Monoclinic Ta2PtNiSi4 from first principles

This crystal was modelled from Ti2PtNiSi4 (Pm; itself made from PtSi by substitution) by replacing Ti by Ta.

How was it computed?
Structure relaxed by PBEsol in the program GPAW.

Computing times, on virtual CPUs of a shared server
Method | k-points | One run
PBEsol (GPAW) | 6×10×6 | 2.8 min on 8 CPUs
MS2 (VASP) | 6×10×6 | not given
One run is the wall time to compute the 8-atom cell from scratch, at fixed geometry with those k-points, plus any analysis of its bands, orbitals and charges, which differs between methods.

The density of states is a broadened average over interpolated bands, and can be 20% or more from the value at the Fermi level itself. The properties listed below are for a state with no moment on Ni.

Where are the atoms?
The crystal is monoclinic, Pm (No. 6), with a = 5.586 Å, b = 3.554 Å, c = 5.991 Å, β = 102.4°. Its sites are Si 1a (0.626, 0, 0.923), 1b (0.349, 1/2, 0.088), 1a (0.172, 0, 0.586), 1b (0.887, 1/2, 0.342); Ta 1a (0.569, 0, 0.412), 1b (0.922, 1/2, 0.767); Ni 1b (0.433, 1/2, 0.726); Pt 1a (0.042, 0, 0.157).

What does the calculation predict?
Formation energy (eV/atom): PBEsol gives −0.480
Volume per atom (Å³): PBEsol gives 14.53
Density of states at E_F (states/eV per atom): PBEsol gives 0.51

It has no band gap in PBEsol. PBEsol in the program VASP has no result, as its relaxation didn't settle in 14 steps. The machine-learned potential SevenNet-l3i5 has no result, as it relaxes the parent to another structure.